V4Mo3Ru (P4/mmm)

This crystal was built from V4Mo3Co (P4/mmm) by replacing Co by Ru.

How was it computed?
Structure relaxed by r2SCAN in the program VASP. Also run on that structure: TPSS (VASP). Relaxed separately: PBEsol (VASP) and the machine-learned potential PET-OMat-S.

Computing times, on virtual CPUs of a shared Intel Xeon server
Method | k-points | One run
r2SCAN (VASP) | 13×13×3 | 3.3 min on 8 CPUs
PBEsol (VASP) | 13×13×3 | 2.5 min on 2 CPUs
TPSS (VASP) | 13×13×3 | 6.4 min on 6 CPUs
PET-OMat-S | n/a | under 1 s on 1 CPU
One run is the wall time to compute the 8-atom cell from scratch, at fixed geometry with those k-points, plus any analysis of its bands, orbitals and charges, which differs between methods.

Optical values are for the mean permittivity over polarisations, from direct transitions, broadened by 0.1 eV or more, and lack excitons, local fields and phonons. They have a k-mesh of their own (20×20×4), which can leave them a few per cent off. Free electrons have Gaussian fillings of 0.2 eV here, and an assumed damping of 0.1 eV. In tests on known metals, the reflectance of orange or red light was typically 5 points off, but up to 30 in coloured ones such as copper and gold. In tests on known crystals, the index and extinction at 193 nm were typically 0.1 off, and at times 0.6. The density of states is a broadened average over interpolated bands, and can be 20% or more from the value at the Fermi level itself.

Where are the atoms?
data_V4Mo3Ru
_symmetry_space_group_name_H-M 'P4/mmm'
_symmetry_Int_Tables_number 123
_cell_length_a 3.04
_cell_length_b 3.04
_cell_length_c 12.224
_cell_angle_alpha 90
_cell_angle_beta 90
_cell_angle_gamma 90
loop_
_atom_site_label
_atom_site_fract_x
_atom_site_fract_y
_atom_site_fract_z
V1 0 0 0.127
V2 0 0 0.3762
Ru1 0.5 0.5 0.5
Mo1 0.5 0.5 0
Mo2 0.5 0.5 0.2523

What is known of its stability?
At 0 K, PET-OMat-S finds no imaginary vibration in a supercell of 32 atoms.

What does the calculation predict?
Property | Method and value
Formation energy (eV/atom) | r2SCAN gives −0.215, PBEsol gives −0.185, PET-OMat-S gives −0.179
Volume per atom (Å³) | r2SCAN gives 14.12, PBEsol gives 13.81, PET-OMat-S gives 14.25
Reflectance at 589 nm (%) | r2SCAN gives 62.0, PBEsol gives 63.4
Refractive index at 589 nm | r2SCAN gives 3.77, PBEsol gives 3.82
Extinction coefficient at 193 nm | r2SCAN gives 2.90, PBEsol gives 2.87
Bulk modulus (GPa) | PET-OMat-S gives 224
Density of states at E_F (states/eV per atom) | r2SCAN gives 0.57, PBEsol gives 0.63, TPSS gives 0.63

It has no band gap in r2SCAN, and the states at the Fermi level are mainly V d and Mo d.